Relaxed structures: CsSnBr3

In CsSnBr3, a fraction x of the Cs atoms was replaced by Rb. Every composition used one cell of 10 atoms with 2 of these sites, and the atoms and the lattice relaxed.

CsSnBr3 (R-3c), relaxed in MS0 (VASP):
{"group": "R-3c", "cell": {"a": 8.275, "c": 19.947}, "sites": [["Br", "18e", 0, 0.459, 0.25], ["Cs", "6a", 0, 0, 0.25], ["Sn", "6b", 0, 0, 0]]}

CsSnBr3 (R-3c), relaxed in r2SCAN+D3(BJ)-ATM (our DFT code):
{"group": "R-3c", "cell": {"a": 8.247, "c": 19.699}, "sites": [["Br", "18e", 0, 0.4532, 0.25], ["Cs", "6a", 0, 0, 0.25], ["Sn", "6b", 0, 0, 0]]}

CsSnBr3 (R-3c), relaxed in LDA (SIESTA):
{"group": "R-3c", "cell": {"a": 8.168, "c": 18.643}, "sites": [["Br", "18e", 0, 0.4333, 0.25], ["Cs", "6a", 0, 0, 0.25], ["Sn", "6b", 0, 0, 0]]}

CsRbSn2Br6 (R32), relaxed in PBEsol (our DFT code):
{"group": "R32", "cell": {"a": 8.162, "c": 19.42}, "sites": [["Br", "9d", 0, 0.428, 0], ["Br", "9e", 0, 0.5562, 0.5], ["Cs", "3b", 0, 0, 0.5], ["Rb", "3a", 0, 0, 0], ["Sn", "6c", 0, 0, 0.2505]]}

CsRbSn2Br6 (R32), relaxed in r2SCAN (our DFT code):
{"group": "R32", "cell": {"a": 8.252, "c": 19.652}, "sites": [["Br", "9d", 0, 0.43, 0], ["Br", "9e", 0, 0.5536, 0.5], ["Cs", "3b", 0, 0, 0.5], ["Rb", "3a", 0, 0, 0], ["Sn", "6c", 0, 0, 0.2504]]}

CsRbSn2Br6 (R32), relaxed in MS0 (VASP):
{"group": "R32", "cell": {"a": 8.242, "c": 19.757}, "sites": [["Br", "9d", 0, 0.4314, 0], ["Br", "9e", 0, 0.5513, 0.5], ["Cs", "3b", 0, 0, 0.5], ["Rb", "3a", 0, 0, 0], ["Sn", "6c", 0, 0, 0.2504]]}

CsRbSn2Br6 (R32), relaxed in r2SCAN+D3(BJ)-ATM (our DFT code):
{"group": "R32", "cell": {"a": 8.227, "c": 19.438}, "sites": [["Br", "9d", 0, 0.427, 0], ["Br", "9e", 0, 0.5565, 0.5], ["Cs", "3b", 0, 0, 0.5], ["Rb", "3a", 0, 0, 0], ["Sn", "6c", 0, 0, 0.2505]]}

CsRbSn2Br6 (R32), relaxed in LDA (SIESTA):
{"group": "R32", "cell": {"a": 8.147, "c": 18.426}, "sites": [["Br", "9d", 0, 0.4129, 0], ["Br", "9e", 0, 0.5712, 0.5], ["Cs", "3b", 0, 0, 0.5], ["Rb", "3a", 0, 0, 0], ["Sn", "6c", 0, 0, 0.2509]]}

RbSnBr3 (R-3c), relaxed in HSE06 (our DFT code):
{"group": "R-3c", "cell": {"a": 8.232, "c": 19.676}, "sites": [["Br", "18e", 0, 0.4244, 0.25], ["Rb", "6a", 0, 0, 0.25], ["Sn", "6b", 0, 0, 0]]}

RbSnBr3 (R-3c), relaxed in PBEsol (our DFT code):
{"group": "R-3c", "cell": {"a": 8.133, "c": 19.244}, "sites": [["Br", "18e", 0, 0.4233, 0.25], ["Rb", "6a", 0, 0, 0.25], ["Sn", "6b", 0, 0, 0]]}

RbSnBr3 (R-3c), relaxed in r2SCAN (our DFT code):
{"group": "R-3c", "cell": {"a": 8.224, "c": 19.405}, "sites": [["Br", "18e", 0, 0.4237, 0.25], ["Rb", "6a", 0, 0, 0.25], ["Sn", "6b", 0, 0, 0]]}

RbSnBr3 (R-3c), relaxed in r2SCAN+D3(BJ)-ATM (our DFT code):
{"group": "R-3c", "cell": {"a": 8.203, "c": 19.157}, "sites": [["Br", "18e", 0, 0.4209, 0.25], ["Rb", "6a", 0, 0, 0.25], ["Sn", "6b", 0, 0, 0]]}

RbSnBr3 (R-3c), relaxed in LDA (SIESTA):
{"group": "R-3c", "cell": {"a": 8.127, "c": 18.16}, "sites": [["Br", "18e", 0, 0.4094, 0.25], ["Rb", "6a", 0, 0, 0.25], ["Sn", "6b", 0, 0, 0]]}
